CsRbGeBr2Cl2 (I4mm)

This crystal was derived from CsRbGeBr4 (I4mm) by replacing 50% of the Br by Cl in an ordered pattern.

HSE06: hybrid DFT (our DFT code), gave the structure
r2SCAN: meta-GGA DFT (our DFT code), relaxed for itself
PET-MAD-S 1.6: machine-learned potential, relaxed for itself

Computing times, on virtual CPUs of a shared AMD EPYC server
Method | k-points | One run
HSE06 (our DFT code) | 5×5×5 | 50 s on 4 CPUs
r2SCAN (our DFT code) | 5×5×5 | 46 s on 1 CPU
SCAN (GPAW) | 5×5×5 | not given
HLE17 (VASP) | 5×5×5 | not given
HISS (our DFT code) | 3×3×3 | 65 s on 1 CPU
PET-MAD-S 1.6 | n/a | under 1 s on 1 CPU
One run is the wall time to compute the 7-atom cell from scratch, at fixed geometry with those k-points, plus any analysis of its bands, orbitals and charges, which differs between methods. Semilocal runs correct the energies, forces and stresses of HISS (our DFT code) for a coarse k-mesh, and a single run's time leaves them out.

A machine-learned potential finds that this structure, once disturbed, distorts and gains at least 12 meV per atom. The formation energy's elemental references include the Br2 molecule.

The crystal is tetragonal (I4mm). Its primitive cell in POSCAR format:
CsRbGeBr2Cl2
1.0
1.5737 -3.5697 3.9012
-1.5737 3.5697 3.9012
-6.182 -6.9887 0
Ge Cl Br Rb Cs
1 2 2 1 1
Direct
0.6463 0.3537 0.7074
0.4777 0.5223 0.0446
0.7947 0.2053 0.4107
0.647 0.853 0.7061
0.147 0.353 0.7061
0.2862 0.7138 0.4275
0.9962 0.0038 0.0076

Ge has 4 Br at 2.76 and 2 Cl at 2.52 to 2.86 Å.

At 0 K, HSE06 finds it unstable, with imaginary vibration at the zone centre (down to 60i cm⁻¹), though PBEsol in the program VASP finds no imaginary vibration at the zone centre.

Property | HSE06 | r2SCAN | PET-MAD-S 1.6
Band gap (eV) | 1.84 | 1.37 | n/a
Formation energy (eV/atom) | −1.476 | −1.600 | −1.610
Volume per atom (Å³) | 36.86 | 36.21 | 36.30
Harmonic-mean electron mass (m_e) | n/a | 0.201 | n/a
Harmonic-mean hole mass (m_e) | n/a | 0.15 | n/a

In HSE06 the gap is direct. LDA in the program VASP disagrees on the volume per atom, giving 33.02 Å³. Local-orbital LDA in the program CP2K disagrees on the volume per atom, giving 33.28 Å³.